Relaxed structures: Cs2CaSe2

One point defect at a time was put into Cs2CaSe2: Ca vacancy; Cs vacancy; O interstitial. The perfect cell has 30 atoms. Its lattice was held, and the atoms relaxed.

Cs2CaSe2 (C2/c), relaxed in PBEsol:
{"group": "C2/c", "cell": {"a": 10.693, "b": 14.173, "c": 7.242, "beta": 132.54}, "sites": [["Ca", "4e", 0, 0, 0.25], ["Cs", "8f", 0.1458, 0.3508, 0.6458], ["Se", "8f", 0.2004, 0.1031, 0.7001]]}

A neutral Ca vacancy in Cs2CaSe2 (C2/c), 30-atom cell, spin-polarized, relaxed in PBEsol:
{"group": "C2", "cell": {"a": 10.711, "b": 14.173, "c": 16.477, "beta": 104.08}, "sites": [["Ca", "2a", 0, 0.5788, 0], ["Ca", "4c", 0.1587, 0.579, 0.8329], ["Ca", "4c", 0.1727, 0.0855, 0.3317], ["Cs", "4c", 0.0065, 0.7324, 0.6336], ["Cs", "4c", 0.0196, 0.9274, 0.1314], ["Cs", "4c", 0.1213, 0.2304, 0.6617], ["Cs", "4c", 0.1581, 0.428, 0.2026], ["Cs", "4c", 0.1773, 0.2266, 0.9562], ["Cs", "4c", 0.2237, 0.4574, 0.466], ["Se", "4c", 0.039, 0.9765, 0.6596], ["Se", "4c", 0.0611, 0.6792, 0.1523], ["Se", "4c", 0.1059, 0.4819, 0.6795], ["Se", "4c", 0.1244, 0.1824, 0.1787], ["Se", "4c", 0.2159, 0.4752, 0.9831], ["Se", "4c", 0.2238, 0.207, 0.4686]]}

A neutral Cs vacancy in Cs2CaSe2 (C2/c), 30-atom cell, spin-polarized, relaxed in PBEsol:
29
Lattice="-3.9425 -7.0867 -3.6246 -3.9425 7.0867 -3.6246 7.8667 0 -14.4782" pbc="T T T"
Ca -0.099 0.09 -19.893
Cs 2.965 -2.077 -18.469
Se 1.623 1.445 -18.124
Ca 0.025 -0.001 -16.318
Cs 2.793 2.209 -14.55
Cs 5.091 -2.133 -14.508
Se 1.619 -1.388 -14.481
Se -1.58 1.508 -14.549
Se 6.244 1.544 -14.486
Se 2.274 5.711 -14.46
Cs 1.047 -4.886 -14.42
Ca 0.027 0.103 -12.717
Se -1.54 -1.459 -11.056
Cs 2.733 -2.067 -10.882
Cs -2.842 2.147 -10.903
Cs -1.3 -4.985 -10.789
Se 1.491 1.48 -10.769
Cs 1.107 5.008 -10.822
Ca -0.144 -0.099 -9.045
Se -2.351 -5.843 -7.331
Se 1.603 -1.495 -7.345
Cs -5.013 2.012 -7.285
Se -6.469 -1.451 -7.179
Se -1.507 1.472 -7.159
Cs -0.959 4.947 -6.792
Ca -0.068 -0.274 -5.444
Cs -2.689 2.145 -3.662
Se -1.531 -1.586 -3.449
Ca -0.029 0.034 -1.782

A neutral O interstitial in Cs2CaSe2 (C2/c), 30-atom cell, relaxed in PBEsol:
31
Lattice="-3.9425 -7.0867 -3.6246 -3.9425 7.0867 -3.6246 7.8667 0 -14.4782" pbc="T T T"
Ca -0.047 0.039 -19.948
Cs 2.489 -2.26 -18.12
Se 1.54 1.461 -18.104
Ca -0.058 0 -16.303
Se 6.222 1.348 -14.569
Se 1.48 -1.518 -14.505
Se -1.643 1.42 -14.474
Cs 2.732 2.05 -14.502
Se 2.361 5.592 -14.505
Cs 1.065 -5.03 -14.44
Cs 4.957 -2.126 -14.349
Ca -0.052 -0.045 -12.666
Se -1.607 -1.517 -10.858
Cs -2.853 2.009 -10.856
Cs 1.148 4.911 -10.851
Cs -1.245 -5.039 -10.8
Cs 2.743 -2.169 -10.797
Se 1.532 1.398 -10.849
Ca -0.031 -0.07 -9.018
Cs -2.882 -2.139 -7.366
Se 1.574 -1.569 -7.261
Cs -5.087 2.228 -7.277
Cs -1.203 4.845 -7.277
Se -2.43 -5.631 -7.249
Se -6.291 -1.44 -7.197
Se -1.587 1.325 -7.158
Ca 0.008 -0.223 -5.34
Cs -2.784 2.182 -3.659
O -0.167 -1.701 -3.596
Se -2.01 -1.424 -3.603
Ca 0.008 -0.179 -1.887
